Relaxed structures: Ti2N

One point defect at a time was put into Ti2N: N vacancy; Ti vacancy; O interstitial. The perfect cell has 24 atoms. Its lattice was held, and the atoms relaxed.

A neutral O interstitial in Ti2N (P42/mnm), 24-atom cell, relaxed in PBE:
{"group": "C2/m", "cell": {"a": 9.906, "b": 12.133, "c": 7.004, "beta": 135.0}, "sites": [["N", "4f", 0.25, 0.25, 0.5], ["N", "4i", 0.2412, 0.5, 0.4863], ["N", "8j", 0.2494, 0.1251, 0.0015], ["O", "2a", 0, 0, 0], ["Ti", "4i", 0.2201, 0.5, 0.7672], ["Ti", "4i", 0.2385, 0, 0.7864], ["Ti", "8j", 0.0469, 0.3736, 0.2798], ["Ti", "8j", 0.0481, 0.1224, 0.2744], ["Ti", "8j", 0.2298, 0.248, 0.7772]]}
